Magnetic moments of MgLa2Co4Ge4 (Cmcm)

The starting structure is that of Ba2MgIr4Ge4 (Cmcm), with Ir replaced by Co, and Ba replaced by La.

Method
VASP relaxed the atoms and the lattice in PBE, with PBE PAW potentials (Mg, Co, Ge_d, La), a 520 eV cutoff, Gaussian smearing of 0.1 eV and 5×5×3 k-points along the computed cell's own vectors. The spins are collinear and spin–orbit coupling is left out, so no moment has an orbital part. An atom's moment is the part within a sphere round it, so the atoms' moments needn't add up to the cell's.

Computing times, on virtual CPUs of a shared Intel Xeon server
Method | k-points | Work | Runs | Total CPU time
PBE (VASP) | 5×5×3 | 1 cell of 22 atoms, relaxed | 6 | 9.4 h
A total includes any relaxation, mostly from another method's geometry, and further runs for band edges, spin states, other properties or references, whose cells and meshes can differ.

The PBE formation energy is against the pure elements, each relaxed by the same method, and has no fitted corrections. In a test on known compounds, such values lay typically 0.05 eV per atom from measured enthalpies, and over 0.18 in one case of ten. It doesn't show whether the crystal is stable against other compounds.

Results
Property | Method and value
Net spin moment of the 22-atom cell | PBE gives 0.00 μB
Formation energy | PBE gives −0.561 eV/atom
Volume | PBE gives 17.70 Å³ per atom

In PBE the state given has no atom with a moment of 0.1 μB or more, and no gap or one of under 0.1 eV. Its spins started with sizes of 2.5 μB on Co. The crystal was first relaxed from a start with parallel spins, and two other patterns of signs were then tried at that geometry. Both ended with much the same moments as the first. An order that wasn't tried may lie lower. The relaxation kept the symmetry of the atoms and their starting spins. Any distortions of under 0.02 Å were then averaged out.

Structure
The crystal is orthorhombic, Cmcm (No. 63), with a = 10.358 Å, b = 6.852 Å, c = 10.976 Å. These and the sites are of the conventional cell, and the computed one has 22 atoms.

Element | Site | Position | Spin moment in PBE (μB)
Mg | 4c | 0, 0.0263, 1/4 | 0.00
Co | 8g | 0.1236, 0.3858, 1/4 | 0.00
Co | 8f | 0, 0.6763, 0.1334 | 0.00
Ge | 8g | 0.3100, 0.2154, 1/4 | 0.00
Ge | 8f | 0, 0.3324, 0.0739 | 0.00
La | 8e | 0.2092, 0, 0 | 0.00